Relaxed structures: Zr6AlO

In Zr6AlO, every O atom was replaced by C or N. Each began in the structure of Zr6AlO, and the atoms and the lattice relaxed within its symmetry.

Zr6AlO (R-3), relaxed in LDA (VASP):
{"group": "R-3", "cell": {"a": 8.293, "c": 7.544}, "sites": [["Al", "3a", 0, 0, 0], ["O", "3b", 0, 0, 0.5], ["Zr", "18f", 0.0692, 0.8183, 0.6637]]}

Zr6AlO (R-3), relaxed in mBEEF (VASP):
{"group": "R-3", "cell": {"a": 8.444, "c": 7.613}, "sites": [["Al", "3a", 0, 0, 0], ["O", "3b", 0, 0, 0.5], ["Zr", "18f", 0.0728, 0.8195, 0.6621]]}

Zr6AlO (R-3), relaxed in r2SCAN+D3(BJ) (our DFT code):
{"group": "R-3", "cell": {"a": 8.428, "c": 7.614}, "sites": [["Al", "3a", 0, 0, 0], ["O", "3b", 0, 0, 0.5], ["Zr", "18f", 0.0729, 0.8207, 0.6628]]}

Zr6AlO (R-3), relaxed in HSE06 (our DFT code):
{"group": "R-3", "cell": {"a": 8.471, "c": 7.628}, "sites": [["Al", "3a", 0, 0, 0], ["O", "3b", 0, 0, 0.5], ["Zr", "18f", 0.0753, 0.823, 0.6616]]}

Zr6AlC (R-3), relaxed in PBEsol (our DFT code):
{"group": "R-3", "cell": {"a": 8.42, "c": 7.707}, "sites": [["Al", "3a", 0, 0, 0], ["C", "3b", 0, 0, 0.5], ["Zr", "18f", 0.0696, 0.8244, 0.6657]]}

Zr6AlC (R-3), relaxed in LDA (VASP):
{"group": "R-3", "cell": {"a": 8.353, "c": 7.644}, "sites": [["Al", "3a", 0, 0, 0], ["C", "3b", 0, 0, 0.5], ["Zr", "18f", 0.0697, 0.8239, 0.6663]]}

Zr6AlC (R-3), relaxed in mBEEF (VASP):
{"group": "R-3", "cell": {"a": 8.5, "c": 7.739}, "sites": [["Al", "3a", 0, 0, 0], ["C", "3b", 0, 0, 0.5], ["Zr", "18f", 0.0727, 0.8265, 0.6641]]}

Zr6AlC (R-3), relaxed in r2SCAN+D3(BJ) (our DFT code):
{"group": "R-3", "cell": {"a": 8.492, "c": 7.733}, "sites": [["Al", "3a", 0, 0, 0], ["C", "3b", 0, 0, 0.5], ["Zr", "18f", 0.0733, 0.8273, 0.6652]]}

Zr6AlC (R-3), relaxed in HSE06 (our DFT code):
{"group": "R-3", "cell": {"a": 8.538, "c": 7.772}, "sites": [["Al", "3a", 0, 0, 0], ["C", "3b", 0, 0, 0.5], ["Zr", "18f", 0.0736, 0.829, 0.6637]]}

Zr6AlN (R-3), relaxed in LDA (VASP):
{"group": "R-3", "cell": {"a": 8.313, "c": 7.577}, "sites": [["Al", "3a", 0, 0, 0], ["N", "3b", 0, 0, 0.5], ["Zr", "18f", 0.0704, 0.8225, 0.6625]]}

Zr6AlN (R-3), relaxed in mBEEF (VASP):
{"group": "R-3", "cell": {"a": 8.452, "c": 7.657}, "sites": [["Al", "3a", 0, 0, 0], ["N", "3b", 0, 0, 0.5], ["Zr", "18f", 0.0743, 0.825, 0.6608]]}

Zr6AlN (R-3), relaxed in r2SCAN+D3(BJ) (our DFT code):
{"group": "R-3", "cell": {"a": 8.444, "c": 7.653}, "sites": [["Al", "3a", 0, 0, 0], ["N", "3b", 0, 0, 0.5], ["Zr", "18f", 0.0753, 0.8261, 0.6615]]}

Zr6AlN (R-3), relaxed in HSE06 (our DFT code):
{"group": "R-3", "cell": {"a": 8.496, "c": 7.662}, "sites": [["Al", "3a", 0, 0, 0], ["N", "3b", 0, 0, 0.5], ["Zr", "18f", 0.0787, 0.8296, 0.6599]]}

Zr6AlC (R-3), held on the lattice of Zr6AlO, relaxed in r2SCAN (our DFT code):
{"group": "R-3", "cell": {"a": 8.477, "c": 7.646}, "sites": [["Al", "3a", 0, 0, 0], ["C", "3b", 0, 0, 0.5], ["Zr", "18f", 0.0742, 0.8274, 0.6654]]}

Zr6AlC (R-3), held on the lattice of Zr6AlO, relaxed in PBEsol (our DFT code):
{"group": "R-3", "cell": {"a": 8.357, "c": 7.602}, "sites": [["Al", "3a", 0, 0, 0], ["C", "3b", 0, 0, 0.5], ["Zr", "18f", 0.069, 0.8233, 0.6668]]}

Zr6AlC (R-3), held on the lattice of Zr6AlO, relaxed in LDA (VASP):
{"group": "R-3", "cell": {"a": 8.292, "c": 7.544}, "sites": [["Al", "3a", 0, 0, 0], ["C", "3b", 0, 0, 0.5], ["Zr", "18f", 0.0691, 0.8227, 0.6674]]}

Zr6AlC (R-3), held on the lattice of Zr6AlO, relaxed in mBEEF (VASP):
{"group": "R-3", "cell": {"a": 8.444, "c": 7.613}, "sites": [["Al", "3a", 0, 0, 0], ["C", "3b", 0, 0, 0.5], ["Zr", "18f", 0.0728, 0.8259, 0.6649]]}

Zr6AlC (R-3), held on the lattice of Zr6AlO, relaxed in r2SCAN+D3(BJ) (our DFT code):
{"group": "R-3", "cell": {"a": 8.428, "c": 7.613}, "sites": [["Al", "3a", 0, 0, 0], ["C", "3b", 0, 0, 0.5], ["Zr", "18f", 0.0735, 0.8267, 0.6662]]}

Zr6AlC (R-3), held on the lattice of Zr6AlO, relaxed in HSE06 (our DFT code):
{"group": "R-3", "cell": {"a": 8.47, "c": 7.629}, "sites": [["Al", "3a", 0, 0, 0], ["C", "3b", 0, 0, 0.5], ["Zr", "18f", 0.074, 0.8284, 0.6647]]}
